Relaxed structures: PbSe2

A uniaxial stress strained PbSe2 along [100]. Positive strain is tensile. The atoms and the rest of the lattice relaxed, so that the only stress is the imposed one.

PbSe2 (I4/mcm), relaxed in optPBE-vdW (VASP):
{"group": "I4/mcm", "cell": {"a": 6.541, "c": 7.912}, "sites": [["Pb", "4a", 0, 0, 0.25], ["Se", "8h", 0.1314, 0.3686, 0]]}

PbSe2 (I4/mcm), relaxed in sX-LDA (VASP):
{"group": "I4/mcm", "cell": {"a": 6.354, "c": 7.7}, "sites": [["Pb", "4a", 0, 0, 0.25], ["Se", "8h", 0.1297, 0.3703, 0]]}

PbSe2 (I4/mcm), relaxed in optB88-vdW (CP2K):
{"group": "I4/mcm", "cell": {"a": 6.559, "c": 8.019}, "sites": [["Pb", "4a", 0, 0, 0.25], ["Se", "8h", 0.1318, 0.3682, 0]]}

PbSe2 (I4/mcm), -1.5% uniaxial strain along [100], relaxed in r2SCAN (our DFT code):
{"group": "Ibam", "cell": {"a": 6.379, "b": 6.552, "c": 7.82}, "sites": [["Pb", "4a", 0, 0, 0.25], ["Se", "8j", 0.1307, 0.3707, 0]]}

PbSe2 (I4/mcm), -1.5% uniaxial strain along [100], relaxed in PBEsol (our DFT code):
{"group": "Ibam", "cell": {"a": 6.285, "b": 6.439, "c": 7.74}, "sites": [["Pb", "4a", 0, 0, 0.25], ["Se", "8j", 0.1329, 0.3674, 0]]}

PbSe2 (I4/mcm), -1.5% uniaxial strain along [100], relaxed in sX-LDA (VASP):
{"group": "Ibam", "cell": {"a": 6.258, "b": 6.42, "c": 7.722}, "sites": [["Pb", "4a", 0, 0, 0.25], ["Se", "8j", 0.1304, 0.3703, 0]]}

PbSe2 (I4/mcm), -1.5% uniaxial strain along [100], relaxed in optB88-vdW (CP2K):
{"group": "Ibam", "cell": {"a": 6.46, "b": 6.635, "c": 8.034}, "sites": [["Pb", "4a", 0, 0, 0.25], ["Se", "8j", 0.1327, 0.3687, 0]]}

PbSe2 (I4/mcm), -0.75% uniaxial strain along [100], relaxed in optB88-vdW (CP2K):
{"group": "Ibam", "cell": {"a": 6.509, "b": 6.596, "c": 8.026}, "sites": [["Pb", "4a", 0, 0, 0.25], ["Se", "8j", 0.1323, 0.3684, 0]]}

PbSe2 (I4/mcm), +0.75% uniaxial strain along [100], relaxed in optB88-vdW (CP2K):
{"group": "Ibam", "cell": {"a": 6.522, "b": 6.608, "c": 8.012}, "sites": [["Pb", "4a", 0, 0, 0.25], ["Se", "8j", 0.132, 0.3686, 0.5]]}

PbSe2 (I4/mcm), +1.5% uniaxial strain along [100], relaxed in r2SCAN (our DFT code):
{"group": "Ibam", "cell": {"a": 6.405, "b": 6.574, "c": 7.794}, "sites": [["Pb", "4a", 0, 0, 0.25], ["Se", "8j", 0.1302, 0.3711, 0.5]]}

PbSe2 (I4/mcm), +1.5% uniaxial strain along [100], relaxed in PBEsol (our DFT code):
{"group": "Ibam", "cell": {"a": 6.323, "b": 6.476, "c": 7.691}, "sites": [["Pb", "4a", 0, 0, 0.25], ["Se", "8j", 0.1322, 0.3682, 0.5]]}

PbSe2 (I4/mcm), +1.5% uniaxial strain along [100], relaxed in LDA (VASP):
{"group": "Ibam", "cell": {"a": 6.274, "b": 6.425, "c": 7.607}, "sites": [["Pb", "4a", 0, 0, 0.25], ["Se", "8j", 0.1328, 0.3672, 0.5]]}

PbSe2 (I4/mcm), +1.5% uniaxial strain along [100], relaxed in optPBE-vdW (VASP):
{"group": "Ibam", "cell": {"a": 6.469, "b": 6.639, "c": 7.899}, "sites": [["Pb", "4a", 0, 0, 0.25], ["Se", "8j", 0.1317, 0.3694, 0.5]]}

PbSe2 (I4/mcm), +1.5% uniaxial strain along [100], relaxed in sX-LDA (VASP):
{"group": "Ibam", "cell": {"a": 6.291, "b": 6.449, "c": 7.684}, "sites": [["Pb", "4a", 0, 0, 0.25], ["Se", "8j", 0.1298, 0.3709, 0.5]]}

PbSe2 (I4/mcm), +1.5% uniaxial strain along [100], relaxed in optB88-vdW (CP2K):
{"group": "Ibam", "cell": {"a": 6.485, "b": 6.657, "c": 8.007}, "sites": [["Pb", "4a", 0, 0, 0.25], ["Se", "8j", 0.1322, 0.3691, 0.5]]}

PbSe2 (I4/mcm), +1.5% uniaxial strain along [100], other dimensions held, relaxed in r2SCAN (our DFT code):
{"group": "Ibam", "cell": {"a": 6.477, "b": 6.574, "c": 7.805}, "sites": [["Pb", "4a", 0, 0, 0.25], ["Se", "8j", 0.1295, 0.3714, 0.5]]}

PbSe2 (I4/mcm), +1.5% uniaxial strain along [100], other dimensions held, relaxed in PBEsol (our DFT code):
{"group": "Ibam", "cell": {"a": 6.381, "b": 6.476, "c": 7.713}, "sites": [["Pb", "4a", 0, 0, 0.25], ["Se", "8j", 0.1317, 0.3686, 0.5]]}

PbSe2 (I4/mcm), +1.5% uniaxial strain along [100], other dimensions held, relaxed in sX-LDA (VASP):
{"group": "Ibam", "cell": {"a": 6.354, "b": 6.449, "c": 7.7}, "sites": [["Pb", "4a", 0, 0, 0.25], ["Se", "8j", 0.1292, 0.3713, 0.5]]}

PbSe2 (I4/mcm), +1.5% uniaxial strain along [100], other dimensions held, relaxed in optB88-vdW (CP2K):
{"group": "Ibam", "cell": {"a": 6.558, "b": 6.657, "c": 8.019}, "sites": [["Pb", "4a", 0, 0, 0.25], ["Se", "8j", 0.1314, 0.3694, 0.5]]}
